Orthorhombic BaMg5Pt2 from first principles

The starting structure is a calculated one from the Alexandria database (agm005958198).

We optimised the atoms and lattice with plane-wave r2SCAN in our DFT code, keeping the symmetry. We then ran the hybrid HISS (our DFT code) on the result. For comparison we relaxed it with PBEsol (our DFT code) and the machine-learned potential PET-OMat-S.

Computing times, on virtual CPUs of a shared AMD EPYC server
Method | k-points | One run
r2SCAN (our DFT code) | 10×10×10 | 3 min on 1 CPU
r2SCAN (GPAW) | 10×10×10 | not given
PBEsol (our DFT code) | 10×10×10 | 1.9 min on 1 CPU
r2SCAN+SOC (our DFT code) | 10×10×10 | 1.9 min on 4 CPUs
HSE06 (our DFT code) | 10×10×10 | 71 s on 16 CPUs
HISS (our DFT code) | 10×10×10 | 80 s on 16 CPUs
PET-OMat-S | n/a | under 1 s on 1 CPU
One run is the wall time to compute the 8-atom cell from scratch, at fixed geometry with those k-points, plus any analysis of its bands, orbitals and charges, which differs between methods.

HISS tends to make a metal's bands too wide and its moments too large, so a GGA is often nearer to measurement. HISS is a doubly range-separated hybrid on PBE, with exact exchange only at middle range. The density of states is a broadened average over interpolated bands, and can be 20% or more from the value at the Fermi level itself.

The crystal is orthorhombic (Immm). Its primitive cell in fractional coordinates:
a, b, c = 7.034, 7.034, 7.034 Å; α, β, γ = 143.83°, 109.22°, 82.16°
Mg 0.5 0 0.5
Mg 0.5114 0.3289 0.1825
Mg 0.4886 0.6711 0.8175
Mg 0.1464 0.3289 0.8175
Mg 0.8536 0.6711 0.1825
Ba 0 0 0
Pt 0.2559 0.7559 0.5
Pt 0.7441 0.2441 0.5

Property | r2SCAN | PBEsol | PET-OMat-S | HISS
Formation energy (eV/atom) | −0.610 | −0.543 | −0.579 | n/a
Volume per atom (Å³) | 23.58 | 23.03 | 23.99 | n/a
Bulk modulus (GPa) | n/a | 48 | 42 | n/a
Density of states at E_F (states/eV per atom) | 0.52 | 0.53 | n/a | 0.45
Shear modulus (GPa) | n/a | 23 | 20 | n/a
Debye temperature from elasticity (K) | n/a | 231 | 218 | n/a
Highest phonon at Γ (cm⁻¹) | n/a | 332 | 319 | n/a

It has no band gap in r2SCAN. It has none in HSE06 or HISS either.

At 0 K, PBEsol finds no imaginary vibration at the zone centre.